Relaxed structures from a DFT study of interstitial Na in SiO2 (P3221)

They can include metastable forms and reference structures, such as a clean host or a free molecule. Learned potentials proposed many of the starting structures, and made any amorphous part.

A periodic cell (NaO48Si24, charge +1), relaxed in r2SCAN:
73
Lattice="-4.9196 -8.521 0 -9.8392 0 0 0 0 -10.8317" pbc="T T T"
Si -3.633 -6.262 -10.814
O -7.025 -5.87 -10.182
O -12.053 -5.841 -10.165
O -4.663 -2.171 -10.19
O -9.556 -1.776 -10.203
Na -4.766 -0.004 -9.974
O -7.16 -2.706 -9.689
O -2.124 -2.648 -9.678
O -4.622 -6.73 -9.626
O -9.556 -6.366 -9.643
Si -6.08 -6.461 -9
Si -11.048 -6.264 -8.989
Si -3.57 -2.471 -9.012
Si -8.566 -2.266 -9.025
O -11.409 -7.773 -8.474
O -6.697 -7.844 -8.444
O -9.154 -3.553 -8.271
O -3.985 -3.773 -8.191
O -3.599 -1.12 -8.089
O -8.352 -1.056 -7.988
O -6.014 -5.391 -7.797
O -11.062 -5.264 -7.749
Si -7.624 -8.517 -7.303
Si -12.368 -8.433 -7.314
Si -5.064 -4.294 -7.095
Si -10.05 -4.187 -7.093
O -8.632 -7.418 -6.682
O -13.317 -7.296 -6.684
O -5.955 -3.055 -6.587
O -10.963 -3.075 -6.393
O -1.798 -0.595 -6.119
O -6.527 -0.535 -6.147
O -9.091 -4.911 -6.025
O -4.249 -4.932 -5.861
Si -8.604 -6.341 -5.462
Si -13.488 -6.351 -5.379
Si -6.069 -1.916 -5.446
Si -1.206 -1.871 -5.328
O -7.104 -6.211 -4.891
O -12.062 -6.128 -4.671
O -4.64 -1.674 -4.744
O -9.582 -1.536 -4.738
O -4.668 -7.021 -4.312
O -9.564 -6.841 -4.263
O -7.133 -2.399 -4.337
O -2.181 -2.302 -4.12
Si -6.116 -6.659 -3.701
Si -10.994 -6.601 -3.56
Si -8.57 -2.181 -3.649
Si -3.679 -2.171 -3.545
O -9.159 -3.598 -3.149
O -4.157 -3.599 -2.976
O -11.448 -7.979 -2.852
O -6.713 -7.93 -2.905
O -6 -5.462 -2.635
O -10.884 -5.454 -2.425
O -8.424 -1.215 -2.357
O -3.711 -1.093 -2.326
Si -5.111 -4.344 -1.919
Si -9.986 -4.221 -1.915
Si -7.618 -8.515 -1.716
Si -7.466 -0.098 -1.707
O -6.146 -3.293 -1.256
O -10.927 -3.111 -1.222
O -13.284 -7.485 -1.01
O -8.514 -7.387 -0.936
O -8.919 -4.743 -0.807
O -4.207 -4.974 -0.745
O -6.509 -0.78 -0.558
O -1.779 -0.662 -0.567
Si -8.479 -6.044 0.001
Si -6.149 -2.283 -0.024
Si -11.006 -2.049 -0.013

A periodic cell (NaO48Si24, charge +1), relaxed in r2SCAN:
73
Lattice="-4.9196 -8.521 0 -9.8392 0 0 0 0 -10.8317" pbc="T T T"
Si -3.59 -6.122 -10.761
Si -10.978 -2.096 -10.807
O -4.581 -2.014 -10.335
O -7.032 -5.963 -10.217
O -11.966 -5.763 -10.185
O -9.54 -1.855 -10.129
O -9.527 -6.635 -9.746
O -2.134 -2.746 -9.703
O -7.046 -2.546 -9.669
O -4.569 -6.488 -9.536
Si -10.971 -6.404 -9.076
Si -3.592 -2.38 -9.117
Si -6.08 -6.393 -8.985
Si -8.488 -2.299 -8.991
O -11.584 -7.813 -8.581
O -6.522 -7.819 -8.377
O -8.946 -3.665 -8.266
O -4.157 -3.626 -8.26
O -3.506 -1.118 -8.126
O -8.404 -1.134 -7.873
O -10.833 -5.437 -7.786
O -6.156 -5.273 -7.809
Si -12.434 -8.42 -7.354
Si -2.617 -0.029 -7.364
Si -9.889 -4.31 -7.129
Si -5.149 -4.204 -7.139
O -8.567 -7.475 -6.731
O -13.384 -7.301 -6.687
O -10.808 -3.183 -6.449
O -6.048 -3.05 -6.407
O -1.776 -0.692 -6.16
O -6.469 -0.411 -6.22
O -8.942 -4.982 -5.967
O -4.326 -4.908 -5.935
Si -8.604 -6.502 -5.468
Si -3.653 -6.291 -5.436
Si -1.19 -1.98 -5.404
Si -6.03 -1.729 -5.441
O -7.132 -6.422 -4.771
O -12.05 -5.996 -4.787
O -4.58 -1.566 -4.776
O -9.626 -1.55 -4.727
Na -7.118 -4.25 -4.53
O -9.648 -6.965 -4.348
O -4.594 -6.953 -4.288
O -7.115 -2.082 -4.272
O -2.192 -2.481 -4.242
Si -6.036 -6.771 -3.61
Si -11.032 -6.516 -3.646
Si -3.646 -2.204 -3.611
Si -8.594 -1.996 -3.587
O -4.298 -3.59 -3.099
O -8.929 -3.511 -3.08
O -11.612 -7.799 -2.878
O -6.467 -8.083 -2.815
O -6.039 -5.439 -2.662
O -10.78 -5.319 -2.602
O -3.564 -1.175 -2.373
O -8.571 -1.013 -2.332
Si -5.143 -4.293 -1.911
Si -9.875 -4.184 -1.919
Si -12.463 -8.467 -1.686
Si -2.605 -0.073 -1.693
O -10.826 -3.06 -1.268
O -8.407 -7.352 -1.177
O -6.154 -3.224 -1.246
O -13.358 -7.381 -0.926
O -4.162 -4.876 -0.782
O -8.937 -4.818 -0.772
O -6.539 -0.685 -0.668
O -1.764 -0.691 -0.465
Si -8.481 -6.19 -0.055
Si -6.089 -2.109 -0.063

A periodic cell (NaO48Si24, charge +1), relaxed in r2SCAN:
73
Lattice="-4.9196 -8.521 0 -9.8392 0 0 0 0 -10.8317" pbc="T T T"
Si -10.889 -1.971 -10.758
Si -3.711 -6.337 -10.749
O -7.111 -5.919 -10.326
O -4.513 -1.791 -10.303
O -12.118 -6.069 -10.071
O -9.427 -1.787 -10.054
O -9.561 -6.643 -9.753
O -6.919 -2.702 -9.838
O -4.757 -6.858 -9.595
O -2.055 -2.248 -9.512
Si -6.224 -6.368 -9.075
Si -8.284 -2.42 -9.072
Si -10.97 -6.448 -9.009
Si -3.601 -2.178 -9.032
O -8.843 -3.749 -8.37
O -4.056 -3.576 -8.38
O -11.309 -7.844 -8.279
O -6.899 -7.659 -8.347
Na -10.073 -0.422 -8.1
O -6.074 -5.209 -7.984
O -10.899 -5.281 -7.893
O -8.078 -1.279 -7.924
O -3.744 -1.034 -7.887
Si -5.03 -4.217 -7.259
Si -7.794 -8.398 -7.198
Si -9.909 -4.199 -7.231
Si -7.306 -0.047 -7.189
O -13.394 -7.56 -6.657
O -10.736 -2.893 -6.745
O -5.894 -3.088 -6.512
O -8.721 -7.344 -6.447
O -4.126 -5.02 -6.197
O -1.759 -0.541 -6.202
O -9.123 -4.807 -5.963
O -6.467 -0.596 -5.945
Si -13.468 -6.385 -5.512
Si -1.178 -1.895 -5.495
Si -8.624 -6.192 -5.305
Si -6.064 -2.027 -5.31
O -12.003 -6.151 -4.883
O -7.101 -6.053 -4.806
O -9.617 -1.547 -4.774
O -4.681 -1.813 -4.533
O -2.189 -2.547 -4.436
O -4.643 -6.848 -4.35
O -7.219 -2.538 -4.311
O -9.559 -6.633 -4.071
Si -6.077 -6.575 -3.666
Si -11.095 -6.502 -3.589
Si -3.537 -2.385 -3.558
Si -8.649 -2.205 -3.644
O -9.325 -3.556 -3.087
O -6.608 -7.951 -3.017
O -3.945 -3.83 -2.966
O -11.591 -7.884 -2.933
O -5.967 -5.453 -2.514
O -11.171 -5.329 -2.471
O -8.49 -1.184 -2.404
O -3.33 -1.342 -2.347
Si -10.123 -4.256 -1.874
Si -5.005 -4.345 -1.852
Si -2.504 -0.079 -1.784
Si -7.564 -0.029 -1.767
O -5.876 -3.075 -1.368
O -13.439 -7.456 -1.069
O -8.432 -7.528 -1.127
O -10.932 -3.169 -0.991
O -9.054 -4.963 -0.904
O -4.252 -4.963 -0.561
O -6.581 -0.646 -0.641
O -1.459 -0.587 -0.646
Si -8.557 -6.272 -0.127
Si -5.959 -2.042 -0.137

A periodic cell (NaO108Si54, charge +1), relaxed in r2SCAN:
163
Lattice="7.3794 -4.2605 -10.8317 0 8.521 -10.8317 7.3794 4.2605 10.8317" pbc="T T T"
O 8.795 5.444 -17.46
O 5.686 3.645 -16.891
Si 6.217 2.262 -16.258
O 7.668 2.528 -15.608
O 7.699 6.046 -15.088
Si 8.689 2 -14.471
Si 11.16 6.234 -14.448
Si 6.236 6.265 -14.44
O 8.17 0.603 -13.851
O 10.64 4.835 -13.834
O 5.717 4.864 -13.827
O 8.772 3.083 -13.275
O 11.214 7.34 -13.27
O 6.271 7.376 -13.248
Si 7.242 -0.011 -12.676
Si 4.779 4.17 -12.714
Si 9.71 4.236 -12.655
O 3.746 5.256 -12.104
O 6.312 1.124 -12.014
O 8.778 5.405 -12.045
O 8.185 -0.649 -11.534
O 5.704 3.612 -11.514
O 10.632 3.643 -11.467
O 13.078 7.894 -11.463
O 3.335 7.758 -11.427
O 8.104 7.854 -11.405
Si 6.24 2.239 -10.85
Si 3.725 6.268 -10.879
Si 8.69 -1.99 -10.817
Si 8.714 6.47 -10.838
O 7.698 2.493 -10.21
O 5.215 6.394 -10.219
O 10.161 6.736 -10.195
Na 5.087 8.512 -9.963
O 10.153 1.736 -9.672
O 5.237 1.76 -9.677
O 2.734 5.857 -9.698
O 7.74 5.894 -9.672
O 12.614 6.003 -9.652
O 7.693 -2.48 -9.649
Si 6.222 -2.262 -9.023
Si 3.78 1.989 -9.028
Si 8.689 1.98 -9.038
Si 6.29 6.078 -9.022
Si 1.306 6.229 -9.037
Si 11.154 6.244 -9.014
O 8.103 9.177 -8.462
O 8.137 0.603 -8.406
O 10.626 4.868 -8.36
O 13.078 9.129 -8.397
O 3.342 9.253 -8.439
O 5.845 4.769 -8.234
O 6.257 7.424 -8.081
O 1.48 7.435 -7.978
O 3.843 3.11 -7.861
O 8.764 3.084 -7.863
O 11.197 7.382 -7.866
O 6.281 -1.158 -7.844
Si 7.199 8.519 -7.295
Si 2.367 8.586 -7.29
Si 7.216 -0.001 -7.223
Si 4.77 4.215 -7.153
Si 9.671 4.244 -7.215
Si 12.137 8.526 -7.228
O 6.276 1.142 -6.577
O 3.861 5.435 -6.62
O 8.686 5.373 -6.613
O 13.674 5.407 -6.587
O 6.267 9.652 -6.618
O 11.214 9.686 -6.59
O 11.228 1.213 -6.524
O 8.12 7.857 -6.158
O 8.168 -0.598 -6.057
O 3.299 7.95 -6.141
O 3.245 -0.598 -6.017
O 0.786 3.641 -6.005
O 10.575 3.68 -5.999
O 5.606 3.596 -5.927
Si 8.664 6.503 -5.463
Si 3.781 6.567 -5.465
Si 3.776 -1.994 -5.409
Si 8.703 -1.984 -5.429
Si 1.31 2.242 -5.391
Si 6.207 2.211 -5.368
Si 11.127 2.313 -5.352
O 5.236 -1.751 -4.77
O 10.163 -1.768 -4.78
O 7.677 2.464 -4.759
O 10.136 6.73 -4.846
O 5.244 6.837 -4.841
O 2.764 2.431 -4.715
O 12.596 2.536 -4.738
O 12.593 5.963 -4.293
O 2.764 6.068 -4.315
O 7.677 6.051 -4.27
O 5.241 10.258 -4.258
O 5.246 1.671 -4.185
O 10.137 1.776 -4.188
O 10.165 10.259 -4.242
Si 11.124 6.189 -3.683
Si 6.207 6.298 -3.659
Si 3.782 1.941 -3.562
Si 8.667 2.004 -3.57
Si 13.599 1.976 -3.606
Si 8.703 10.484 -3.603
O 5.611 4.911 -3.101
O 13.067 0.594 -2.971
O 10.572 4.822 -3.035
O 8.165 9.103 -2.968
O 3.305 0.56 -2.878
O 8.123 0.646 -2.883
O 11.228 7.288 -2.51
O 3.857 3.078 -2.411
O 8.691 3.127 -2.412
O 13.682 3.092 -2.445
O 6.273 7.364 -2.448
O 8.791 11.587 -2.412
Si 4.769 4.295 -1.876
Si 12.139 -0.023 -1.801
Si 9.675 4.259 -1.813
Si 7.216 8.504 -1.802
Si 2.364 -0.084 -1.741
Si 7.204 -0.011 -1.743
O 11.203 1.125 -1.162
O 3.843 5.403 -1.171
O 8.768 5.419 -1.166
O 6.282 9.659 -1.176
O 1.478 1.062 -1.044
O 6.26 1.086 -0.959
O 5.839 3.738 -0.791
O 10.633 3.639 -0.669
O 8.14 7.898 -0.622
Si 11.161 2.263 -0.015
Si 6.293 2.429 -0.011
Si 3.776 6.517 0.003
Si 8.689 6.521 0.011
Si 6.219 10.766 -0.001
O 12.62 2.502 0.625
O 7.747 2.614 0.632
O 5.235 6.748 0.65
O 10.15 6.761 0.649
O 7.688 10.987 0.63
O 2.742 2.638 0.671
O 10.165 1.772 1.166
O 5.225 2.101 1.19
O 7.694 6.007 1.179
Si 8.715 2.04 1.803
Si 6.237 6.261 1.821
Si 3.734 2.224 1.852
O 5.699 4.885 2.478
O 10.649 4.861 2.45
O 8.178 9.147 2.507
O 8.776 3.109 3.005
O 6.31 7.37 2.99
O 3.753 3.233 3.08
Si 9.711 4.269 3.627
Si 7.237 8.509 3.65
Si 4.779 4.329 3.684
O 8.774 5.429 4.237
O 5.721 3.644 4.8
Si 6.238 2.239 5.409
O 7.705 2.449 6.049
O 7.67 5.966 6.575

A periodic cell (NaO108Si54, charge +1), relaxed in r2SCAN:
163
Lattice="7.3794 -4.2605 -10.8317 0 8.521 -10.8317 7.3794 4.2605 10.8317" pbc="T T T"
O 8.703 5.39 -17.214
O 5.777 3.533 -16.834
O 7.649 2.152 -15.631
Na 7.57 4.265 -15.351
O 7.656 6.378 -15.054
Si 8.721 1.81 -14.438
Si 11.142 6.314 -14.443
Si 6.167 6.491 -14.388
O 10.51 4.929 -13.899
O 5.782 4.994 -13.857
O 8.256 0.499 -13.67
O 8.704 3.146 -13.481
O 11.216 7.359 -13.221
O 6.189 7.487 -13.148
Si 4.813 4.322 -12.704
Si 9.648 4.251 -12.711
Si 7.217 -0.051 -12.552
O 6.31 1.162 -12.006
O 3.864 5.439 -12.036
O 8.714 5.365 -12.009
O 10.605 3.605 -11.596
O 5.753 3.685 -11.563
O 3.256 7.928 -11.488
O 8.196 7.886 -11.466
O 13.052 7.921 -11.402
O 8.098 -0.647 -11.345
Si 6.231 2.311 -10.867
Si 8.682 -2.034 -10.771
Si 3.785 6.547 -10.849
Si 8.701 6.49 -10.831
Si 13.604 6.526 -10.811
O 7.692 2.592 -10.242
O 10.17 6.691 -10.192
O 5.248 6.765 -10.21
O 5.214 1.826 -9.71
O 10.138 1.829 -9.682
O 7.7 6.016 -9.657
O 2.782 6.069 -9.669
O 7.709 -2.559 -9.59
O 12.626 5.982 -9.641
Si 8.668 2.062 -9.067
Si 6.241 -2.288 -8.978
Si 3.754 2.024 -9.046
Si 11.167 6.23 -9.002
Si 1.32 6.284 -9.018
Si 6.234 6.259 -9.032
O 8.088 0.67 -8.503
O 5.707 4.866 -8.412
O 8.13 9.149 -8.396
O 10.633 4.861 -8.34
O 13.145 9.12 -8.28
O 3.224 9.188 -8.265
O 3.832 3.115 -7.856
O 8.727 3.126 -7.855
O 6.276 7.376 -7.863
O 6.299 -1.134 -7.842
O 1.344 7.418 -7.848
O 11.259 7.361 -7.838
Si 7.213 0.072 -7.292
Si 4.771 4.269 -7.238
Si 9.66 4.264 -7.193
Si 7.202 8.534 -7.224
Si 12.192 8.473 -7.154
Si 2.268 8.542 -7.149
O 13.57 5.302 -6.706
O 6.287 1.195 -6.61
O 11.216 1.196 -6.568
O 3.838 5.441 -6.635
O 8.713 5.416 -6.583
O 6.266 9.68 -6.582
O 11.298 9.616 -6.462
O 8.256 -0.487 -6.183
O 3.236 -0.617 -6.1
O 0.731 3.637 -6.061
O 8.141 7.923 -6.058
O 5.69 3.683 -6.044
O 10.562 3.66 -5.993
O 3.125 7.87 -5.955
Si 13.541 6.298 -5.466
Si 3.744 -1.965 -5.395
Si 8.725 -1.8 -5.419
Si 1.279 2.261 -5.414
Si 6.212 2.29 -5.418
Si 11.117 2.277 -5.374
Si 3.757 6.485 -5.412
Si 8.653 6.535 -5.419
O 10.175 -1.608 -4.771
O 2.737 2.524 -4.777
O 7.664 2.513 -4.754
O 5.2 6.762 -4.765
O 10.123 6.759 -4.79
O 5.174 -1.602 -4.731
O 12.571 2.509 -4.716
O 5.199 1.753 -4.278
O 2.79 5.877 -4.257
O 12.54 5.863 -4.3
O 5.207 10.303 -4.259
O 10.114 1.737 -4.226
O 7.665 6.043 -4.239
O 10.129 10.314 -4.232
Si 3.742 1.99 -3.628
Si 8.66 2.009 -3.584
Si 13.59 1.984 -3.576
Si 11.116 6.239 -3.632
Si 6.205 6.267 -3.596
Si 8.661 10.528 -3.595
O 3.195 0.608 -3.002
O 5.682 4.883 -2.953
O 8.148 9.132 -2.971
O 8.108 0.636 -2.938
O 13.084 0.591 -2.938
O 10.595 4.894 -2.935
O 11.305 7.433 -2.561
O 3.834 3.082 -2.442
O 8.746 3.112 -2.409
O 13.663 3.088 -2.393
O 6.249 7.397 -2.441
O 8.721 11.633 -2.417
Si 2.288 0.006 -1.805
Si 12.142 0.004 -1.763
Si 4.742 4.246 -1.802
Si 9.68 4.258 -1.77
Si 7.2 8.534 -1.804
Si 7.222 0.059 -1.717
O 11.199 1.158 -1.151
O 3.755 5.365 -1.189
O 8.744 5.417 -1.166
O 6.281 9.701 -1.176
O 1.365 1.151 -1.142
O 6.301 1.187 -1.053
O 5.66 3.675 -0.599
O 10.635 3.653 -0.611
O 8.118 7.909 -0.63
Si 3.748 6.511 -0.053
Si 11.145 2.26 0.03
Si 8.667 6.528 -0.002
Si 6.211 2.326 0.082
O 5.221 6.737 0.562
O 10.121 6.806 0.639
O 12.613 2.443 0.682
O 2.771 2.472 0.676
O 7.687 2.576 0.674
O 7.689 11.024 0.651
O 7.673 5.965 1.14
O 10.135 1.764 1.189
O 5.233 1.82 1.269
Si 6.201 6.21 1.74
Si 8.674 2.015 1.82
Si 3.755 2.029 1.876
O 5.638 4.853 2.399
O 10.608 4.893 2.414
O 8.198 9.15 2.456
O 6.303 7.326 2.896
O 8.733 3.12 2.992
O 3.758 3.155 3.033
Si 7.225 8.462 3.543
Si 4.743 4.291 3.623
Si 9.675 4.28 3.587
O 8.743 5.417 4.245
O 5.7 3.671 4.769
Si 6.217 2.284 5.41
O 7.671 2.512 6.064
O 7.663 6.023 6.59

A periodic cell (NaO108Si54, charge +1), relaxed in r2SCAN:
163
Lattice="7.3794 -4.2605 -10.8317 0 8.521 -10.8317 7.3794 4.2605 10.8317" pbc="T T T"
O 8.806 5.468 -17.396
O 5.676 3.692 -16.828
Si 6.232 2.299 -16.226
O 7.7 2.537 -15.607
O 7.648 6.028 -15.1
Si 8.682 2.035 -14.425
Si 6.198 6.282 -14.439
Si 11.209 6.258 -14.374
O 8.113 0.67 -13.774
O 5.677 4.905 -13.779
O 10.692 4.852 -13.785
O 8.75 3.157 -13.263
O 6.292 7.397 -13.276
O 11.264 7.355 -13.184
Si 7.2 0.037 -12.602
Si 4.746 4.276 -12.61
Si 9.711 4.288 -12.634
O 3.812 5.43 -11.985
O 8.794 5.465 -12.024
O 6.257 1.144 -11.904
O 8.166 -0.604 -11.471
O 10.629 3.676 -11.46
O 3.249 7.938 -11.485
O 8.172 7.948 -11.473
O 5.644 3.644 -11.414
O 13.167 7.959 -11.428
Si 6.16 2.267 -10.755
Si 3.783 6.563 -10.83
Si 8.712 6.565 -10.844
O 5.26 6.803 -10.228
O 10.167 6.806 -10.191
O 7.602 2.486 -10.079
O 7.768 -2.625 -9.81
O 10.149 1.799 -9.71
O 7.711 6.043 -9.686
O 12.626 6.044 -9.667
O 5.099 1.742 -9.606
O 2.817 6.078 -9.626
Si 3.616 2.172 -9.068
Si 6.252 6.301 -9.053
Si 6.397 -2.38 -9.047
Si 8.727 2.035 -9.01
Si 1.347 6.293 -8.998
Si 11.166 6.292 -9.029
O 8.319 0.615 -8.353
O 5.701 4.925 -8.412
O 10.637 4.922 -8.368
O 13.219 9.052 -8.391
O 3.277 9.186 -8.381
O 8.181 9.187 -8.379
Na 4.778 -0.24 -8.107
O 3.747 3.252 -7.899
O 1.381 7.445 -7.863
O 6.317 7.412 -7.882
O 11.236 7.426 -7.873
O 6.626 -1.282 -7.85
O 8.79 3.145 -7.844
Si 7.452 -0.04 -7.184
Si 4.773 4.315 -7.245
Si 9.705 4.309 -7.199
Si 12.204 8.536 -7.232
Si 2.341 8.568 -7.217
Si 7.237 8.557 -7.222
O 11.331 9.792 -6.705
O 6.335 1.027 -6.644
O 11.23 1.223 -6.626
O 8.75 5.442 -6.566
O 13.667 5.474 -6.592
O 6.292 9.696 -6.581
O 3.86 5.429 -6.542
O 3.264 -0.564 -6.236
O 5.728 3.567 -6.177
O 8.183 7.95 -6.061
O 0.743 3.7 -5.996
O 10.633 3.7 -6.023
O 3.252 7.934 -6.046
O 8.312 -0.556 -5.947
Si 3.766 -1.94 -5.485
Si 6.258 2.21 -5.496
Si 11.165 2.301 -5.422
Si 3.77 6.558 -5.392
Si 8.703 6.569 -5.408
Si 8.741 -1.996 -5.345
Si 1.259 2.334 -5.324
O 5.188 -1.697 -4.766
O 2.765 2.514 -4.782
O 7.708 2.454 -4.837
O 12.623 2.53 -4.768
O 5.244 6.788 -4.793
O 10.172 6.793 -4.78
O 10.176 -1.766 -4.674
O 10.1 10.305 -4.392
O 5.234 1.733 -4.349
O 10.171 1.759 -4.266
O 12.627 6.038 -4.225
O 2.769 6.051 -4.225
O 7.71 6.089 -4.227
O 5.275 10.321 -4.222
Si 3.803 1.995 -3.651
Si 8.668 10.553 -3.682
Si 8.704 1.991 -3.642
Si 13.572 2.054 -3.552
Si 6.231 6.294 -3.618
Si 11.157 6.278 -3.606
O 8.105 9.175 -3.068
O 3.315 0.582 -3.043
O 8.168 0.62 -2.988
O 5.729 4.896 -2.993
O 10.634 4.89 -2.975
O 13.039 0.667 -2.932
O 3.895 3.101 -2.478
O 8.781 3.112 -2.473
O 6.23 7.424 -2.464
O 8.807 11.629 -2.489
O 13.6 3.169 -2.38
O 11.205 7.388 -2.433
Si 2.364 0.003 -1.87
Si 7.186 8.577 -1.876
Si 7.232 0.023 -1.814
Si 4.793 4.278 -1.829
Si 9.713 4.252 -1.814
Si 12.178 0.008 -1.737
O 1.45 1.204 -1.307
O 6.287 1.175 -1.195
O 3.85 5.426 -1.196
O 8.767 5.382 -1.155
O 6.291 9.729 -1.196
O 11.252 1.125 -1.023
O 10.683 3.649 -0.652
O 8.137 7.934 -0.745
O 5.719 3.679 -0.648
Si 1.383 2.262 -0.097
Si 8.654 6.574 -0.076
Si 6.246 2.289 -0.027
Si 3.79 6.546 -0.029
Si 6.264 10.803 0.012
Si 11.188 2.298 0.07
O 10.118 6.918 0.527
O 2.823 2.499 0.577
O 7.73 2.505 0.575
O 5.242 6.788 0.623
O 7.73 10.999 0.644
O 12.627 2.556 0.823
O 7.707 6.102 1.145
O 5.277 1.796 1.171
O 10.184 1.929 1.286
Si 3.802 2.034 1.781
Si 8.66 2.058 1.811
Si 6.244 6.315 1.796
O 5.748 4.922 2.44
O 10.334 5.095 2.432
O 8.22 9.176 2.502
O 3.827 3.191 2.91
O 8.599 3.197 2.969
O 6.309 7.434 2.96
Si 4.769 4.317 3.576
Si 9.489 4.353 3.627
Si 7.23 8.575 3.63
O 8.592 5.422 4.386
O 5.655 3.675 4.762
Si 6.217 2.309 5.399
O 7.684 2.605 6.005
O 7.689 6.121 6.717

A periodic cell (NaO48Si24, charge +1), relaxed in r2SCAN:
73
Lattice="-4.9196 -8.521 0 -9.8392 0 0 0 0 -10.8317" pbc="T T T"
Si -8.493 -6.297 -10.791
Si -6.156 -1.991 -10.773
O -12.114 -5.876 -10.331
O -4.63 -1.872 -10.267
O -9.519 -1.663 -10.12
O -7.094 -6.173 -10.024
O -9.669 -6.685 -9.77
O -2.162 -2.592 -9.839
O -4.623 -6.826 -9.603
O -7.085 -2.422 -9.53
Si -11.123 -6.414 -9.143
Si -3.595 -2.349 -9.116
Si -6.054 -6.618 -8.88
Si -8.561 -2.188 -8.924
O -11.705 -7.787 -8.535
O -4.094 -3.733 -8.45
O -9.13 -3.572 -8.337
O -6.479 -8.018 -8.219
O -11.044 -5.324 -7.959
O -3.508 -1.224 -7.965
O -5.952 -5.459 -7.766
O -8.525 -1.074 -7.757
Si -12.468 -8.412 -7.256
Si -10.086 -4.253 -7.229
Si -5.022 -4.256 -7.226
Si -2.652 -0.1 -7.192
O -8.552 -7.439 -6.697
O -5.952 -3.055 -6.681
O -13.33 -7.285 -6.495
O -11.026 -3.158 -6.513
O -6.463 -0.496 -6.22
O -9.162 -4.951 -6.107
O -4.09 -4.78 -6.005
O -1.897 -0.722 -5.908
Si -6.045 -1.901 -5.56
Si -8.58 -6.331 -5.523
Si -3.59 -6.165 -5.34
Si -1.279 -2.085 -5.314
O -7.098 -6.102 -4.932
O -4.617 -1.715 -4.829
O -9.664 -1.791 -4.695
O -12.001 -5.919 -4.613
O -7.095 -2.341 -4.425
O -9.526 -6.858 -4.317
O -4.635 -6.649 -4.201
O -2.254 -2.648 -4.127
Si -6.158 -6.52 -3.692
Si -8.5 -2.208 -3.67
Si -10.91 -6.528 -3.584
Si -3.736 -2.24 -3.605
O -6.637 -7.907 -3.028
O -8.807 -3.656 -3.022
O -11.483 -7.85 -2.879
O -4.362 -3.572 -2.887
O -6.272 -5.368 -2.547
O -8.434 -1.126 -2.477
O -10.659 -5.394 -2.429
O -3.598 -1.134 -2.443
Si -12.463 -8.507 -1.777
Si -9.66 -4.255 -1.817
Si -5.393 -4.257 -1.811
Si -2.611 -0.007 -1.837
Na -2.576 -4.271 -1.745
O -13.465 -7.388 -1.177
O -10.647 -3.12 -1.18
O -8.432 -7.401 -1.132
O -6.27 -3.126 -1.103
O -4.412 -4.962 -0.702
O -1.626 -0.658 -0.734
O -8.776 -4.856 -0.633
O -6.645 -0.595 -0.582
Si -3.761 -6.294 -0.004
Si -10.901 -1.983 -0.028

A periodic cell (NaO48Si24, charge +1), relaxed in r2SCAN:
73
Lattice="-4.9196 -8.521 0 -9.8392 0 0 0 0 -10.8317" pbc="T T T"
O -7.044 -5.873 -10.18
O -12.08 -5.815 -10.169
O -4.636 -2.155 -10.215
O -9.541 -1.791 -10.232
Na -9.685 -8.518 -9.884
O -4.636 -6.745 -9.655
O -9.583 -6.35 -9.668
O -7.134 -2.68 -9.694
O -2.106 -2.651 -9.677
Si -6.086 -6.472 -9.013
Si -11.069 -6.238 -9.002
Si -3.559 -2.477 -9.027
Si -8.553 -2.259 -9.045
O -6.699 -7.859 -8.459
O -11.429 -7.741 -8.468
O -9.126 -3.547 -8.282
O -3.999 -3.778 -8.22
O -3.594 -1.134 -8.091
O -8.364 -1.036 -8.016
O -6.007 -5.41 -7.805
O -11.065 -5.228 -7.771
Si -12.385 -8.423 -7.319
Si -2.698 -0.006 -7.31
Si -5.066 -4.3 -7.112
Si -10.031 -4.177 -7.108
O -8.63 -7.428 -6.7
O -13.344 -7.306 -6.669
O -5.965 -3.067 -6.601
O -10.92 -3.059 -6.392
O -6.528 -0.542 -6.174
O -9.077 -4.922 -6.051
O -1.793 -0.591 -6.121
O -4.24 -4.923 -5.877
Si -8.599 -6.35 -5.482
Si -6.075 -1.92 -5.466
Si -13.49 -6.34 -5.377
Si -1.196 -1.862 -5.326
O -7.101 -6.219 -4.906
O -4.644 -1.681 -4.763
O -12.053 -6.122 -4.69
O -9.587 -1.5 -4.714
O -7.142 -2.393 -4.356
O -4.663 -6.985 -4.288
O -9.559 -6.847 -4.283
O -2.185 -2.31 -4.135
Si -6.126 -6.65 -3.698
Si -10.989 -6.605 -3.581
Si -8.568 -2.17 -3.647
Si -3.684 -2.18 -3.564
O -9.168 -3.589 -3.166
O -4.172 -3.61 -3.002
O -11.446 -7.986 -2.88
O -6.718 -7.926 -2.907
O -6.044 -5.446 -2.634
O -10.875 -5.466 -2.44
O -8.398 -1.225 -2.342
O -3.712 -1.103 -2.345
Si -5.131 -4.334 -1.934
Si -9.984 -4.227 -1.931
Si -7.448 -0.088 -1.712
Si -2.704 -0.004 -1.723
O -6.143 -3.257 -1.277
O -10.933 -3.13 -1.229
O -13.271 -7.465 -1.039
O -8.518 -7.401 -0.938
O -4.235 -4.968 -0.755
O -8.904 -4.748 -0.836
O -6.489 -0.748 -0.552
O -1.777 -0.677 -0.583
Si -3.647 -6.255 -0.001
Si -8.49 -6.05 -0.015
Si -6.129 -2.257 -0.037
Si -10.999 -2.06 -0.027
